Relaxed structures: URhIn

Films of URhIn with (10-10) faces were cut to different thicknesses. Each has the bulk's composition, and bare surfaces. Indices refer to the conventional cell of the ordered crystal (P-62m). The in-plane lattice was held at the bulk's, and all atoms relaxed.

The (10-10) surface of URhIn (P-62m), 6.2 Å film, spin-polarized, relaxed in PBEsol:
9
Lattice="4.1095 0 0 0 7.1201 0 0 0 18.1623" pbc="T T F"
U 2.055 1.686 6.687
In 0 4.459 7.111
Rh 0 0.096 7.241
In 0 2.078 9.081
Rh 2.055 3.942 9.081
U 2.055 6.418 9.081
Rh 0 0.096 10.922
In 0 4.459 11.051
U 2.055 1.686 11.475

The (10-10) surface of URhIn (P-62m), 12.3 Å film, spin-polarized, relaxed in PBEsol:
18
Lattice="4.1095 0 0 0 7.1201 0 0 0 24.3289" pbc="T T F"
U 2.055 1.823 6.809
Rh 0 0.146 7.223
In 0 4.515 7.151
Rh 2.055 3.583 8.849
U 2.055 6.52 9.067
In 0 1.841 9.276
In 0 4.438 10.472
Rh 0 7.085 11.238
U 2.055 2.091 11.779
U 2.055 5.651 12.55
Rh 0 3.525 13.091
In 0 0.878 13.857
In 0 5.401 15.053
U 2.055 2.959 15.262
Rh 2.055 0.023 15.48
Rh 0 3.706 17.106
In 0 0.954 17.178
U 2.055 5.383 17.52

The (10-10) surface of URhIn (P-62m), 18.5 Å film, spin-polarized, relaxed in PBEsol:
27
Lattice="4.1095 0 0 0 7.1201 0 0 0 30.4956" pbc="T T F"
U 2.055 1.824 6.809
Rh 0 0.157 7.225
In 0 4.53 7.153
Rh 2.055 3.605 8.841
U 2.055 6.522 9.094
In 0 1.858 9.269
In 0 4.428 10.503
Rh 0 7.061 11.187
U 2.055 2.102 11.753
U 2.055 5.625 12.635
Rh 0 3.563 13.146
In 0 0.87 13.748
U 2.055 2.968 15.248
In 0 5.335 15.248
Rh 2.055 7.09 15.248
In 0 0.87 16.748
Rh 0 3.563 17.349
U 2.055 5.625 17.861
U 2.055 2.102 18.743
Rh 0 7.061 19.309
In 0 4.428 19.993
In 0 1.858 21.227
U 2.055 6.522 21.401
Rh 2.055 3.605 21.655
Rh 0 0.157 23.27
In 0 4.53 23.343
U 2.055 1.824 23.687
